Computed properties of OsGaIn (I4mm)

This crystal was built from OsGaAl (I4mm) by replacing Al by In.

The geometry is from r2SCAN (VASP, 450 eV cutoff) under symmetry constraints. Values from PBEsol (Quantum ESPRESSO) and the machine-learned potential PET-OMat-S follow a separate relaxation.

Computing times, on virtual CPUs of a shared Intel Xeon server
Method | k-points | One run
r2SCAN (VASP) | 12×12×12 | not given
r2SCAN (GPAW) | 12×12×12 | 3.4 min on 6 CPUs
PBEsol (Quantum ESPRESSO) | 12×12×12 | not given
LMBJ (VASP) | 12×12×12 | not given
PET-OMat-S | n/a | under 1 s on 1 CPU
One run is the wall time to compute the 3-atom cell from scratch, at fixed geometry with those k-points, plus any analysis of its bands, orbitals and charges, which differs between methods.

The crystal is tetragonal (I4mm). Its primitive cell in fractional coordinates:
a, b, c = 3.286, 3.286, 5.115 Å; α, β, γ = 108.74°, 108.74°, 90°
In 0.3368 0.3368 0.6737
Ga 0.6484 0.6484 0.2969
Os 0.021 0.021 0.0421

Formation energy (eV/atom): r2SCAN gives 0.085, PBEsol gives 0.136, PET-OMat-S gives 0.158
Volume per atom (Å³): r2SCAN gives 16.40, PBEsol gives 16.13, PET-OMat-S gives 16.89
Bulk modulus (GPa): PBEsol gives 157, PET-OMat-S gives 128
Shear modulus (GPa): PBEsol gives 87, PET-OMat-S gives 71
Debye temperature from elasticity (K): PBEsol gives 340, PET-OMat-S gives 310
Highest TO phonon at Γ (cm⁻¹): PBEsol gives 230, PET-OMat-S gives 214

It has no band gap in r2SCAN.

At 0 K, PBEsol finds no imaginary vibration at the zone centre. In r2SCAN it is unstable against its elements.